Crystal record: VNi2Si (P21/m)

This crystal was derived from VNi2Ge (P21/m) by replacing Ge by Si.

We optimised the atoms and lattice with plane-wave r2SCAN in VASP, keeping the symmetry. We then ran RPA@r2SCAN (VASP) on the result. For comparison we relaxed it with PBEsol (VASP).

Computing times, on virtual CPUs of a shared Intel Xeon server
Method | k-points | One run
r2SCAN (VASP) | 7×9×7 | not given
r2SCAN (GPAW) | 7×9×7 | 13 min on 8 CPUs
PBEsol (VASP) | 7×9×7 | not given
RPA@r2SCAN (VASP) | n/a | not given
One run is the wall time to compute the 8-atom cell from scratch, at fixed geometry with those k-points, plus any analysis of its bands, orbitals and charges, which differs between methods. The RPA's time for a cell covers about twenty starts of its program, on the primitive cell and several k-meshes, which count as one run.

The properties listed below are for a state with no moment on Ni. The RPA's numerical error is about 5 meV per atom in a crystal with a clear gap and 15 in one without, or at times three times that, so it doesn't resolve smaller differences. Its formation energies count from magnetic elements whose own energies can be 0.1 to 0.2 eV per atom off. The density of states is a broadened average over interpolated bands, and can be 20% or more from the value at the Fermi level itself.

The crystal is monoclinic (P21/m). Its primitive cell in JSON:
{"lattice_angstrom": [[4.9053, 0.0, 0.0215], [0.0, 3.7263, 0.0], [-1.4028, 0.0, 5.0024]], "species": ["V", "V", "Ni", "Ni", "Ni", "Ni", "Si", "Si"], "fractional": [[0.6526, 0.75, 0.9062], [0.3474, 0.25, 0.0938], [0.1313, 0.75, 0.2872], [0.8687, 0.25, 0.7128], [0.6514, 0.75, 0.411], [0.3486, 0.25, 0.589], [0.1353, 0.75, 0.7525], [0.8647, 0.25, 0.2475]]}

Property | r2SCAN | PBEsol | RPA@r2SCAN
Formation energy (eV/atom) | −0.402 | −0.461 | −0.343
Volume per atom (Å³) | 11.44 | 11.35 | n/a
Density of states at E_F (states/eV per atom) | 0.62 | 0.70 | n/a

It has no band gap in r2SCAN, and the states at the Fermi level are mainly Ni d and V d.

At 0 K, the machine-learned potential SevenNet-l3i5 finds no imaginary vibration in a supercell of 64 atoms.